Monoclinic Cu2HgSiSTe3 from first principles

The starting structure is a calculated one from the Open Quantum Materials Database.

Method
VASP relaxed the cell in PBEsol, with PBE PAW potentials (Si, S, Cu, Te, Hg), a 520 eV cutoff, Gaussian smearing of 0.02 eV. That geometry also served for PBEsol+U (Quantum ESPRESSO; U = 6 eV on Cu 3d with ortho-atomic projectors). A copy was also relaxed with the hybrid HSE06 (VASP) and the machine-learned potential SevenNet-0.

Computing times, on virtual CPUs of a shared Intel Xeon server
Method | k-points | One run
PBEsol (VASP) | 5×5×4 | not given
PBEsol+U (Quantum ESPRESSO) | 5×5×4 | 8.2 min on 2 CPUs
r2SCAN (VASP) | 5×5×4 | not given
TASK (GPAW) | 5×5×4 | not given
HSE06 (VASP) | 3×3×3 | not given
PBE0-1/3 (VASP) | 3×3×3 | not given
SevenNet-0 | n/a | under 1 s on 1 CPU
One run is the wall time to compute the 8-atom cell from scratch, at fixed geometry with those k-points, plus any analysis of its bands, orbitals and charges, which differs between methods. Semilocal runs correct the energies, forces and stresses of HSE06 (VASP) and PBE0-1/3 (VASP) for a coarse k-mesh, and a single run's time leaves them out.

Spin-orbit coupling is left out of the properties listed below, though the crystal holds Hg and Te. The formation energy's elemental references include the S8 molecule. The HSE06 k-mesh is coarse, which can put its gap about 0.1 eV off.

Structure
Monoclinic, Cm (No. 8), with a = 8.384 Å, b = 8.431 Å, c = 6.983 Å, β = 125.7°
Si 2a (0.994, 0, 0.544)
S 2a (0.903, 0, 0.779)
Cu 4b (0.004, 0.223, 0.999)
Te 2a (0.370, 0, 0.812), 4b (0.373, 0.273, 0.250)
Hg 2a (0.506, 0, 0.524)

Cu has 1 S at 2.26 and 3 Te at 2.55 to 2.59 Å; Si has 1 S at 2.17 and 3 Te at 2.54 to 2.56 Å; Hg has 1 S at 2.71 and 3 Te at 2.78 to 2.83 Å.

Stability
At 0 K, PBEsol finds no imaginary vibration at the zone centre.

Properties
Band gap (eV): PBEsol gives 0.00, HSE06 gives 0.92, PBEsol+U gives 0.13
Formation energy (eV/atom): PBEsol gives −0.153, HSE06 gives −0.286, SevenNet-0 gives −0.193
Volume per atom (Å³): PBEsol gives 25.04, HSE06 gives 25.89, SevenNet-0 gives 26.46
Bulk modulus (GPa): PBEsol gives 59, SevenNet-0 gives 41
Harmonic-mean electron mass (m_e): HSE06 gives 0.191
Harmonic-mean hole mass (m_e): HSE06 gives 0.25
Shear modulus (GPa): PBEsol gives 24, SevenNet-0 gives 12

It has no band gap in PBEsol.